Relaxed structures: SnS2

In SnS2, every Sn atom was replaced by V, Mo or W. Each began in the structure of SnS2, and the atoms and the lattice relaxed within its symmetry.

SnS2 (P63mc), relaxed in rev-vdW-DF2 (CP2K):
{"group": "P6_3mc", "cell": {"a": 3.738, "c": 11.551}, "sites": [["S", "2a", 0, 0, 0.1295], ["S", "2b", "1/3", "2/3", 0.3706], ["Sn", "2b", "1/3", "2/3", 0.9998]]}

VS2 (P63mc), not the ground state, relaxed in rVV10 (our DFT code) (doubtful):
{"group": "P6_3mc", "cell": {"a": 3.22, "c": 11.849}, "sites": [["S", "2a", 0, 0, 0.1241], ["S", "2b", "1/3", "2/3", 0.376], ["V", "2b", "1/3", "2/3", 0]]}

MoS2 (P63mc), unstable to distortion according to a learned potential, relaxed in rVV10 (our DFT code):
{"group": "P6_3mc", "cell": {"a": 3.244, "c": 12.059}, "sites": [["Mo", "2b", "1/3", "2/3", 0], ["S", "2a", 0, 0, 0.1312], ["S", "2b", "1/3", "2/3", 0.3688]]}

WS2 (P63mc), unstable to distortion according to a learned potential, relaxed in rVV10 (our DFT code):
{"group": "P6_3mc", "cell": {"a": 3.254, "c": 12.107}, "sites": [["S", "2a", 0, 0, 0.1303], ["S", "2b", "1/3", "2/3", 0.3698], ["W", "2b", "1/3", "2/3", 0]]}

WS2 (P63mc), unstable to distortion according to a learned potential, relaxed in r2SCAN+rVV10 (our DFT code):
{"group": "P6_3mc", "cell": {"a": 3.217, "c": 12.041}, "sites": [["S", "2a", 0, 0, 0.1285], ["S", "2b", "1/3", "2/3", 0.3715], ["W", "2b", "1/3", "2/3", 0]]}

WS2 (P63mc), unstable to distortion according to a learned potential, relaxed in rev-vdW-DF2 (CP2K):
{"group": "P6_3mc", "cell": {"a": 3.199, "c": 12.083}, "sites": [["S", "2a", 0, 0, 0.1307], ["S", "2b", "1/3", "2/3", 0.3693], ["W", "2b", "1/3", "2/3", 0]]}

WS2 (P63mc), held on the lattice of SnS2, relaxed in rVV10 (our DFT code):
{"group": "P6_3mc", "cell": {"a": 3.74, "c": 11.727}, "sites": [["S", "2a", 0, 0, 0.114], ["S", "2b", "1/3", "2/3", 0.3861], ["W", "2b", "1/3", "2/3", 0.9999]]}

WS2 (P63mc), held on the lattice of SnS2, relaxed in r2SCAN+rVV10 (our DFT code):
{"group": "P6_3mc", "cell": {"a": 3.661, "c": 11.944}, "sites": [["S", "2a", 0, 0, 0.1117], ["S", "2b", "1/3", "2/3", 0.3883], ["W", "2b", "1/3", "2/3", 0.9999]]}
